Relaxed structures: Al2GaP3

The Ga and Al atoms of Al2GaP3 were arranged in different patterns on the sites that they share. All patterns used one cell of 12 atoms with 6 of these sites, and the atoms and the lattice relaxed.

Al2GaP3 (Cm), relaxed in PBEsol (VASP):
{"group": "Cm", "cell": {"a": 6.688, "b": 11.584, "c": 6.688, "beta": 109.47}, "sites": [["Al", "2a", 0.1659, 0.5, 0.9999], ["Al", "2a", 0.1664, 0, 0.5007], ["Al", "4b", 0.1663, 0.3331, 0.5007], ["Ga", "4b", 0.1662, 0.1666, 0.0005], ["P", "2a", 0.0412, 0.5, 0.6249], ["P", "2a", 0.0416, 0, 0.1253], ["P", "4b", 0.0409, 0.3329, 0.1253], ["P", "4b", 0.0413, 0.1666, 0.626]]}
